Relaxed structures: PdAuSnSb

The outermost plane of Sn on both faces of a (11-20) film of PdAuSnSb was replaced by Si, In or Pb. The film has 16 atoms in its cell. They relaxed, at the in-plane lattice that an earlier step gave it.

A (11-20) film of PdAuSnSb, about 8 Å thick, relaxed in PBEsol:
16
Lattice="5.5383 0 0 0 7.3025 0 0 0 19.3221" pbc="T T F"
Sn 4.257 1.296 6.528
Sb 1.341 6.047 6.476
Au 2.768 3.683 6.721
Pd 5.518 3.738 6.693
Sb 1.209 2.372 8.589
Pd 0.008 7.225 8.557
Au 2.765 7.277 8.564
Sn 4.24 4.875 8.71
Sn 4.24 1.223 10.612
Sb 1.209 6.023 10.733
Pd 0.008 3.573 10.765
Au 2.765 3.626 10.758
Au 2.768 0.031 12.601
Pd 5.518 0.087 12.629
Sb 1.341 2.396 12.846
Sn 4.257 4.947 12.794

A (11-20) film of PdAuSnSb, about 8 Å thick, with Si for the outermost Sn, relaxed in PBEsol:
16
Lattice="5.5383 0 0 0 7.3025 0 0 0 19.3676" pbc="T T F"
Sb 0.799 5.667 6.27
Au 2.784 3.928 7
Si 3.818 1.712 7.241
Pd 0.029 3.229 7.164
Au 2.896 6.853 7.448
Pd 0.059 0.344 8.234
Sn 4.553 5.099 8.857
Sb 1.63 2.378 9.087
Sb 1.63 6.029 10.281
Sn 4.553 1.447 10.51
Pd 0.059 3.996 11.134
Au 2.896 3.201 11.92
Si 3.818 5.363 12.127
Pd 0.029 6.88 12.203
Au 2.784 0.277 12.368
Sb 0.799 2.016 13.097

A (11-20) film of PdAuSnSb, about 8 Å thick, with In for the outermost Sn, relaxed in PBEsol:
16
Lattice="5.5383 0 0 0 7.3025 0 0 0 19.3676" pbc="T T F"
Sb 1.238 6.049 6.51
Pd 5.536 3.702 6.686
Au 2.783 3.811 6.679
In 4.163 1.371 6.775
Sb 1.298 2.342 8.563
Au 2.759 7.143 8.648
Sn 4.302 4.863 8.707
Pd 0.027 7.231 8.663
Sn 4.302 1.211 10.661
Au 2.759 3.492 10.719
Pd 0.027 3.58 10.705
Sb 1.298 5.994 10.805
In 4.163 5.022 12.593
Pd 5.536 0.051 12.682
Au 2.783 0.159 12.689
Sb 1.238 2.398 12.858

A (11-20) film of PdAuSnSb, about 8 Å thick, with Pb for the outermost Sn, relaxed in PBEsol:
16
Lattice="5.5383 0 0 0 7.3025 0 0 0 19.3676" pbc="T T F"
Pb 4.275 1.222 6.381
Sb 1.342 6.112 6.485
Pd 5.516 3.809 6.725
Au 2.762 3.746 6.752
Sb 1.197 2.336 8.546
Pd 0.015 7.176 8.634
Au 2.77 7.252 8.601
Sn 4.231 4.861 8.761
Sn 4.231 1.21 10.606
Pd 0.015 3.524 10.734
Au 2.77 3.601 10.767
Sb 1.197 5.987 10.821
Au 2.762 0.095 12.616
Pd 5.516 0.157 12.643
Sb 1.342 2.461 12.883
Pb 4.275 4.873 12.986
